Relaxed structures: BaAu2InSn

The outermost plane of Au on both faces of a (100) film of BaAu2InSn was replaced by Pd, Ag or Pt. The film has 20 atoms in its cell. They relaxed, at the in-plane lattice that an earlier step gave it.

A (100) film of BaAu2InSn, about 9 Å thick, relaxed in PBEsol (GPAW):
20
Lattice="4.6319 0 0 0 11.8765 0 0 0 19.9479" pbc="T T F"
In 0 2.851 6.322
Sn 0 8.988 6.383
Au 2.316 10.421 6.612
Au 2.316 1.322 6.658
Ba 2.316 6.033 6.652
Au 0 4.553 8.671
Au 0 7.376 8.734
Sn 2.316 3.008 8.841
Ba 0 11.866 8.82
In 2.316 8.902 8.91
In 0 2.964 11.038
Ba 2.316 5.928 11.128
Sn 0 8.946 11.106
Au 2.316 1.438 11.214
Au 2.316 10.491 11.277
Ba 0 0.095 13.296
Au 0 4.483 13.336
Au 0 7.26 13.29
Sn 2.316 3.05 13.565
In 2.316 8.789 13.626

A (100) film of BaAu2InSn, about 9 Å thick, with Pd for the outermost Au, relaxed in PBEsol (GPAW):
20
Lattice="4.6319 0 0 0 11.8765 0 0 0 20.3002" pbc="T T F"
In 0 2.66 6.592
Sn 0 9.224 6.589
Ba 2.316 5.984 6.811
Pd 2.316 10.496 6.892
Pd 2.316 1.315 7.005
Au 0 7.36 8.8
Au 0 4.547 8.87
In 2.316 8.921 9.008
Ba 0 0.004 9.137
Sn 2.316 2.932 9.054
Ba 2.316 5.943 11.163
Sn 0 8.87 11.246
In 0 2.982 11.292
Au 2.316 10.486 11.431
Au 2.316 1.422 11.5
Pd 0 7.254 13.295
Pd 0 4.558 13.409
Ba 0 0.046 13.489
Sn 2.316 3.286 13.711
In 2.316 8.598 13.708

A (100) film of BaAu2InSn, about 9 Å thick, with Ag for the outermost Au, relaxed in PBEsol (GPAW):
20
Lattice="4.6319 0 0 0 11.8765 0 0 0 20.3002" pbc="T T F"
In 0 2.91 6.547
Ag 2.316 1.339 6.645
Sn 0 8.944 6.628
Ag 2.316 10.438 6.663
Ba 2.316 6.026 6.838
Au 0 4.541 8.911
Sn 2.316 2.955 8.953
Au 0 7.355 8.981
In 2.316 8.944 9.027
Ba 0 11.87 9.032
Au 2.316 1.416 11.32
In 0 3.006 11.273
Ba 2.316 5.932 11.268
Sn 0 8.893 11.348
Au 2.316 10.479 11.389
Ba 0 0.088 13.463
Ag 0 4.499 13.637
Sn 2.316 3.006 13.672
Ag 0 7.277 13.655
In 2.316 8.848 13.753

A (100) film of BaAu2InSn, about 9 Å thick, with Pt for the outermost Au, relaxed in PBEsol (GPAW):
20
Lattice="4.6319 0 0 0 11.8765 0 0 0 20.3002" pbc="T T F"
Sn 0 9.288 6.52
In 0 2.586 6.555
Ba 2.316 6.005 6.759
Pt 2.316 10.512 6.959
Pt 2.316 1.25 7.144
Au 0 7.377 8.724
Au 0 4.568 8.817
In 2.316 8.886 9.044
Sn 2.316 2.981 9.08
Ba 0 11.867 9.149
Ba 2.316 5.929 11.151
Sn 0 8.919 11.221
In 0 2.948 11.256
Au 2.316 10.506 11.484
Au 2.316 1.439 11.576
Pt 0 7.189 13.156
Pt 0 4.573 13.341
Ba 0 0.067 13.542
In 2.316 8.525 13.746
Sn 2.316 3.35 13.78
